Relaxed structures: Sr2InSbO6

One point defect at a time was put into Sr2InSbO6: O vacancy (4-fold site); Sr vacancy. The perfect cell has 30 atoms. Its lattice was held, and the atoms relaxed.

Sr2InSbO6 (C2/m), relaxed in r2SCAN:
{"group": "C2/m", "cell": {"a": 9.905, "b": 5.73, "c": 5.787, "beta": 125.36}, "sites": [["In", "2a", 0, 0, 0], ["O", "4i", 0.2392, 0.5, 0.8157], ["O", "8j", 0.0423, 0.2581, 0.304], ["Sb", "2d", 0, 0.5, 0.5], ["Sr", "4i", 0.249, 0, 0.741]]}

A neutral O vacancy (4-fold site) in Sr2InSbO6 (C2/m), 30-atom cell, relaxed in r2SCAN:
29
Lattice="-3.3453 0 4.7223 6.5595 0 4.7144 -4.9524 8.5949 0.004" pbc="T T T"
O -0.47 1.754 1.251
Sr -3.384 5.71 1.274
O -0.834 4.603 1.65
Sb -1.663 2.91 2.328
O -2.567 1.342 3.104
O 2.36 1.38 3.153
Sr -0.015 0.116 3.447
O -2.861 4.074 3.427
O -2.881 7.29 3.612
Sr 0.054 5.643 3.709
O -0.31 2.887 3.79
O 4.676 0.154 3.906
O -5.366 5.746 3.897
In -3.312 0.038 4.698
In 1.676 2.809 4.668
In -3.401 5.63 4.729
O 3.599 3 5.561
O -6.386 8.503 5.564
O -1.467 5.734 5.656
Sr -1.595 2.851 5.916
Sr -1.686 8.505 5.864
O 1.078 1.293 5.971
O 0.949 4.377 6.088
O 0.899 7.175 6.19
Sb -4.942 8.435 7.046
Sb -0.099 5.734 7.124
O -1.134 4.293 7.991
O -1.256 7.037 8.043
Sr 1.551 2.698 8.142

A neutral O vacancy (4-fold site) in Sr2InSbO6 (C2/m), 30-atom cell, relaxed in PBEsol:
29
Lattice="-3.3388 0 4.7242 6.5479 0 4.7171 -4.9433 8.5796 0.0035" pbc="T T T"
O -0.421 1.784 1.243
Sr -3.376 5.689 1.293
O -0.859 4.657 1.692
Sb -1.656 2.91 2.321
O -2.56 1.316 3.061
O 2.34 1.394 3.121
Sr -0.016 0.123 3.443
O -2.9 4.048 3.422
O -2.9 7.293 3.649
Sr 0.071 5.616 3.731
O -0.318 2.886 3.812
O 4.66 0.182 3.941
O -5.381 5.758 3.933
In -3.296 0.043 4.696
In 1.686 2.794 4.674
In -3.403 5.605 4.732
O 3.621 3.034 5.525
O -6.353 8.443 5.535
O -1.451 5.701 5.635
Sr -1.573 2.871 5.924
Sr -1.69 8.45 5.864
O 1.112 1.263 5.966
O 0.965 4.352 6.113
O 0.918 7.163 6.2
Sb -0.098 5.725 7.135
Sb -4.937 8.415 7.063
O -1.162 4.284 7.989
O -1.301 7.034 8.008
Sr 1.555 2.668 8.132

A neutral Sr vacancy in Sr2InSbO6 (C2/m), 30-atom cell, spin-polarized, relaxed in r2SCAN:
29
Lattice="-3.3453 0 4.7223 6.5595 0 4.7144 -4.9524 8.5949 0.004" pbc="T T T"
O -0.664 1.618 1.238
Sr -3.355 5.683 1.209
O -0.697 4.321 1.43
Sb -1.683 2.866 2.378
O -2.756 1.501 3.299
O 2.415 1.492 3.256
O -2.768 4.239 3.339
O -2.538 7.103 3.26
Sr -0.038 5.731 3.55
O 4.65 0 3.848
O -0.365 3.014 3.822
O -5.317 5.581 3.826
In -3.287 0 4.74
In 1.547 2.784 4.697
In -3.406 5.811 4.701
O 3.503 2.917 5.644
O -1.45 5.678 5.648
O -1.41 0 5.708
Sr -1.748 2.911 5.927
Sr 3.3 0 5.966
O 0.943 6.977 5.957
O 0.91 4.274 6.148
O 1.08 1.362 6.178
O -3.872 7.233 6.182
Sb -0.009 0 7.09
Sb -0.076 5.729 7.097
O -1.149 7.094 8.017
O -1.161 4.356 8.057
Sr 1.569 2.864 8.268

A neutral Sr vacancy in Sr2InSbO6 (C2/m), 30-atom cell, spin-polarized, relaxed in PBEsol:
29
Lattice="-3.3388 0 4.7242 6.5479 0 4.7171 -4.9433 8.5796 0.0035" pbc="T T T"
O -0.645 1.646 1.217
Sr -3.361 5.641 1.219
O -0.69 4.349 1.471
Sb -1.684 2.867 2.384
O 2.429 1.538 3.224
O -2.514 7.042 3.228
O -2.773 1.481 3.27
O -2.808 4.216 3.351
Sr -0.044 5.753 3.555
O 4.626 0 3.871
O -0.387 3.024 3.859
O -5.331 5.556 3.862
In 1.537 2.769 4.698
In -3.407 5.81 4.701
In -3.259 0 4.758
O 3.502 2.943 5.631
O -1.442 5.637 5.635
O -1.373 0 5.655
Sr -1.757 2.939 5.94
O 0.959 6.934 5.938
Sr 3.305 0 5.98
O 1.138 1.344 6.19
O 0.915 4.23 6.192
O -3.806 7.236 6.193
Sb -0.028 0 7.073
Sb -0.08 5.713 7.105
O -1.169 7.099 7.99
O -1.203 4.363 8.072
Sr 1.561 2.826 8.276
